Relaxed structures: GaAlS3

One point defect at a time was put into GaAlS3: S-on-Al antisite; S vacancy; Ga vacancy. The perfect cell has 40 atoms. Its lattice was held, and the atoms relaxed.

A neutral S-on-Al antisite in GaAlS3 (R3c), 40-atom cell, spin-polarized, relaxed in PBEsol:
40
Lattice="0 7.0131 5.4779 -6.0735 -3.5065 5.4779 6.0735 -3.5065 5.4779" pbc="T T T"
S 0.167 -0.225 2.076
S 0.881 1.628 4.027
S -1.845 -0.081 4.05
S 0.981 -1.708 4.251
Al -3.062 -1.669 5.176
Al 0.091 3.447 5.169
Al 3.027 -1.729 5.285
Ga -0.035 0.013 5.671
S -3.971 -3.439 6.768
S -1.276 -1.795 6.841
S 4.772 -1.622 6.811
S -3.954 -0.149 6.837
S 2.064 -0.127 6.837
S -0.947 1.966 6.812
S 1.863 3.466 6.84
S -0.82 5.07 6.796
S 2.104 -3.35 6.904
Al 3.031 1.73 7.94
Al -3.025 1.769 7.92
Al -0.027 -3.483 7.965
Ga 3.082 -1.761 8.623
Ga -3.043 -1.696 8.644
Ga 0.01 3.485 8.649
S -1.888 -3.521 9.53
S -2.018 0.212 9.528
S -4.861 1.702 9.535
S 0.906 -5.078 9.586
S 0.891 -1.887 9.571
S 4.015 0.202 9.581
S 1.201 1.684 9.557
S -2.17 3.391 9.555
S 3.919 3.385 9.568
Al 0.034 -0.004 10.73
Ga -2.973 1.642 11.236
Ga 2.987 1.81 11.242
Ga -0.029 -3.451 11.306
S -0.959 -1.535 12.306
S 1.862 -0.013 12.312
S -0.866 1.624 12.301
Ga -0.005 0.002 14.062

A neutral S vacancy in GaAlS3 (R3c), 40-atom cell, relaxed in PBEsol:
39
Lattice="0 7.0131 5.4779 -6.0735 -3.5065 5.4779 6.0735 -3.5065 5.4779" pbc="T T T"
Al -0.013 -0.046 2.49
S -1.889 -0.032 4.024
S 0.854 1.657 4.048
S 0.903 -1.616 4.103
Al -3.021 -1.769 5.205
Al 2.962 -1.68 5.197
Al -0.01 3.518 5.305
Ga -0.029 -0.003 5.747
S 2.026 -3.323 6.743
S -4.022 -3.311 6.815
S -1.213 -1.788 6.808
S 4.834 -1.806 6.796
S -3.913 -0.107 6.782
S -0.923 1.898 6.817
S 1.873 3.516 6.809
S 2.101 -0.065 6.867
S -0.861 5.085 6.873
Al 3.126 1.834 7.799
Al -0.021 -3.487 7.939
Al -3.011 1.817 7.908
Ga -3.063 -1.732 8.53
Ga 3.039 -1.681 8.571
Ga 0.332 2.798 9.109
S 0.95 -5.067 9.532
S 0.881 -1.848 9.528
S -2.054 0.197 9.511
S 3.915 0.28 9.531
S -4.902 1.717 9.517
S -2.124 3.355 9.549
S 3.819 3.374 9.54
S -1.854 -3.517 9.556
Al -0.069 -0.04 10.762
Ga -3.055 1.805 11.229
Ga 0.008 -3.577 11.284
Ga 3.212 1.835 11.402
S 1.843 0.069 12.219
S -0.875 -1.606 12.298
S -0.914 1.619 12.291
Ga -0.035 0.012 14.08

A neutral Ga vacancy in GaAlS3 (R3c), 40-atom cell, spin-polarized, relaxed in PBEsol:
{"group": "R3", "cell": {"a": 12.147, "c": 16.434}, "sites": [["Al", "3a", 0, 0, 0.3495], ["Al", "3a", 0, 0, 0.8373], ["Al", "9b", 0.0074, 0.4999, 0.3486], ["Al", "9b", 0.1623, 0.8288, 0.1847], ["Ga", "3a", 0, 0, 0.1429], ["Ga", "9b", 0.0025, 0.5037, 0.6456], ["Ga", "9b", 0.0069, 0.5042, 0.148], ["S", "9b", 0.0017, 0.8501, 0.2517], ["S", "9b", 0.0053, 0.3471, 0.254], ["S", "9b", 0.0065, 0.6572, 0.7507], ["S", "9b", 0.0138, 0.1852, 0.0855], ["S", "9b", 0.0151, 0.8305, 0.5845], ["S", "9b", 0.1605, 0.0076, 0.751], ["S", "9b", 0.1733, 0.6836, 0.5847], ["S", "9b", 0.1739, 0.4863, 0.086]]}
